Relaxed structures: ThCu2

One point defect at a time was put into ThCu2: Th vacancy; Ar interstitial. The perfect cell has 36 atoms. Its lattice was held, and the atoms relaxed.

ThCu2 (P6/mmm), relaxed in r2SCAN:
{"group": "P6/mmm", "cell": {"a": 4.364, "c": 3.487}, "sites": [["Cu", "2d", "1/3", "2/3", 0.5], ["Th", "1a", 0, 0, 0]]}

ThCu2 (P6/mmm), relaxed in r2SCAN+rVV10:
{"group": "P6/mmm", "cell": {"a": 4.352, "c": 3.452}, "sites": [["Cu", "2d", "1/3", "2/3", 0.5], ["Th", "1a", 0, 0, 0]]}

A neutral Th vacancy in ThCu2 (P6/mmm), 36-atom cell, relaxed in r2SCAN:
{"group": "P6/mmm", "cell": {"a": 8.728, "c": 10.461}, "sites": [["Cu", "2d", "1/3", "2/3", 0.5], ["Cu", "4h", "1/3", "2/3", 0.1628], ["Cu", "6m", 0.1651, 0.3301, 0.5], ["Cu", "12o", 0.1663, 0.3326, 0.1629], ["Th", "2e", 0, 0, 0.3207], ["Th", "3f", 0, 0.5, 0], ["Th", "6i", 0, 0.5, 0.3337]]}

A neutral Th vacancy in ThCu2 (P6/mmm), 36-atom cell, relaxed in PBEsol:
{"group": "P6/mmm", "cell": {"a": 8.678, "c": 10.226}, "sites": [["Cu", "2d", "1/3", "2/3", 0.5], ["Cu", "4h", "1/3", "2/3", 0.1634], ["Cu", "6m", 0.1648, 0.3296, 0.5], ["Cu", "12o", 0.166, 0.3319, 0.1606], ["Th", "2e", 0, 0, 0.3196], ["Th", "3f", 0, 0.5, 0], ["Th", "6i", 0, 0.5, 0.3334]]}

A neutral Ar interstitial in ThCu2 (P6/mmm), 36-atom cell, relaxed in r2SCAN:
{"group": "P3m1", "cell": {"a": 8.728, "c": 10.461}, "sites": [["Ar", "1a", 0, 0, 0.2727], ["Cu", "1a", 0, 0, 0.0154], ["Cu", "1a", 0, 0, 0.5337], ["Cu", "1a", 0, 0, 0.7969], ["Cu", "1c", "2/3", "1/3", 0.1807], ["Cu", "1c", "2/3", "1/3", 0.5206], ["Cu", "1c", "2/3", "1/3", 0.8097], ["Cu", "3d", 0.0021, 0.5011, 0.1743], ["Cu", "3d", 0.0046, 0.5023, 0.5076], ["Cu", "3d", 0.0047, 0.5023, 0.8261], ["Cu", "3d", 0.1629, 0.3258, 0.8528], ["Cu", "3d", 0.1671, 0.3342, 0.1359], ["Cu", "3d", 0.1673, 0.3345, 0.5026], ["Th", "1b", "1/3", "2/3", 0.3347], ["Th", "1b", "1/3", "2/3", 0.6713], ["Th", "1b", "1/3", "2/3", 0.9971], ["Th", "3d", 0.3344, 0.1672, 0.6675], ["Th", "3d", 0.3629, 0.1814, 0.3477], ["Th", "3d", 0.3717, 0.1858, 0.9969]]}

A neutral Ar interstitial in ThCu2 (P6/mmm), 36-atom cell, relaxed in PBEsol:
{"group": "P3m1", "cell": {"a": 8.678, "c": 10.226}, "sites": [["Ar", "1a", 0, 0, 0.2779], ["Cu", "1a", 0, 0, 0.0229], ["Cu", "1a", 0, 0, 0.5353], ["Cu", "1a", 0, 0, 0.7987], ["Cu", "1c", "2/3", "1/3", 0.18], ["Cu", "1c", "2/3", "1/3", 0.5194], ["Cu", "1c", "2/3", "1/3", 0.8085], ["Cu", "3d", 0.0022, 0.5011, 0.1734], ["Cu", "3d", 0.0039, 0.5019, 0.5073], ["Cu", "3d", 0.0047, 0.5023, 0.8252], ["Cu", "3d", 0.1633, 0.3266, 0.8517], ["Cu", "3d", 0.166, 0.3321, 0.1386], ["Cu", "3d", 0.1671, 0.3342, 0.5017], ["Th", "1b", "1/3", "2/3", 0.3339], ["Th", "1b", "1/3", "2/3", 0.6704], ["Th", "1b", "1/3", "2/3", 0.9978], ["Th", "3d", 0.3342, 0.1671, 0.6675], ["Th", "3d", 0.3596, 0.1798, 0.3455], ["Th", "3d", 0.3704, 0.1852, 0.9963]]}

A neutral Ar interstitial in ThCu2 (P6/mmm), 36-atom cell, relaxed in r2SCAN+rVV10:
{"group": "P3m1", "cell": {"a": 8.704, "c": 10.356}, "sites": [["Ar", "1a", 0, 0, 0.2741], ["Cu", "1a", 0, 0, 0.0197], ["Cu", "1a", 0, 0, 0.533], ["Cu", "1a", 0, 0, 0.7995], ["Cu", "1c", "2/3", "1/3", 0.1802], ["Cu", "1c", "2/3", "1/3", 0.5211], ["Cu", "1c", "2/3", "1/3", 0.8083], ["Cu", "3d", 0.0021, 0.5011, 0.1738], ["Cu", "3d", 0.0044, 0.5022, 0.5077], ["Cu", "3d", 0.0048, 0.5024, 0.8255], ["Cu", "3d", 0.1632, 0.3264, 0.8518], ["Cu", "3d", 0.1669, 0.3337, 0.1373], ["Cu", "3d", 0.1672, 0.3344, 0.5023], ["Th", "1b", "1/3", "2/3", 0.3348], ["Th", "1b", "1/3", "2/3", 0.671], ["Th", "1b", "1/3", "2/3", 0.9972], ["Th", "3d", 0.3337, 0.1669, 0.6674], ["Th", "3d", 0.3618, 0.1809, 0.3471], ["Th", "3d", 0.3712, 0.1856, 0.9962]]}
